Crystal record: Sn2C9Si (P3m1)

Sn2C9Si was modelled from Sn2Ge9Si (P3m1; itself made from Ge by substitution) by replacing Ge by C.

PBEsol: plane-wave DFT (our DFT code), gave the structure
HSE06: hybrid DFT (our DFT code), relaxed for itself
PET-MAD-S 1.6: machine-learned potential, relaxed for itself

Computing times, on virtual CPUs of a shared Intel Xeon server
Method | k-points | One run
PBEsol (our DFT code) | 11×11×2 | 46 s on 1 CPU
r2SCAN (our DFT code) | 11×11×2 | 44 s on 1 CPU
TASK (VASP) | 11×11×2 | not given
HISS (our DFT code) | 10×10×2 | 2.1 min on 2 CPUs
HSE06 (our DFT code) | 10×10×2 | 1.9 min on 2 CPUs
PET-MAD-S 1.6 | n/a | 1.7 s on 1 CPU
One run is the wall time to compute the 12-atom cell from scratch, at fixed geometry with those k-points, plus any analysis of its bands, orbitals and charges, which differs between methods.

A machine-learned potential finds that this structure, once disturbed, distorts and gains at least 278 meV per atom. PBEsol: This metal's shear constants change too much with the k-mesh or smearing to give. The formation energy's elemental references include diamond-cubic C. HSE06 tends to make a metal's bands too wide and its moments too large, so a GGA is often nearer to measurement. The density of states is a broadened average over interpolated bands, and can be 20% or more from the value at the Fermi level itself. A review of the runs doubts the density of states from r2SCAN (our DFT code), HISS (our DFT code) and HSE06 (our DFT code), as this method may have relaxed the cell to another structure than the given one.

data_Sn2C9Si
_symmetry_space_group_name_H-M 'P3m1'
_symmetry_Int_Tables_number 156
_cell_length_a 2.841
_cell_length_b 2.841
_cell_length_c 16.368
_cell_angle_alpha 90
_cell_angle_beta 90
_cell_angle_gamma 120
loop_
_atom_site_label
_atom_site_fract_x
_atom_site_fract_y
_atom_site_fract_z
Si1 0.6667 0.3333 0.2548
C1 0 0 0.9625
C2 0.3333 0.6667 0.215
C3 0.6667 0.3333 0.3724
C4 0 0 0.4027
C5 0 0 0.4958
C6 0.3333 0.6667 0.5269
C7 0.3333 0.6667 0.6212
C8 0.6667 0.3333 0.648
C9 0 0 0.8844
Sn1 0.3333 0.6667 0.0743
Sn2 0.6667 0.3333 0.7922

Property | PBEsol | HSE06 | PET-MAD-S 1.6
Formation energy (eV/atom) | 1.037 | 1.137 | 1.044
Volume per atom (Å³) | 9.53 | 9.76 | 9.61
Density of states within 0.4 eV of E_F (states/eV per atom) | 0.25 | 0.11 | n/a

It has no band gap in PBEsol. It has none in HISS or HSE06 either.

At 0 K, PBEsol finds it unstable against strain. In PBEsol it is unstable against its elements.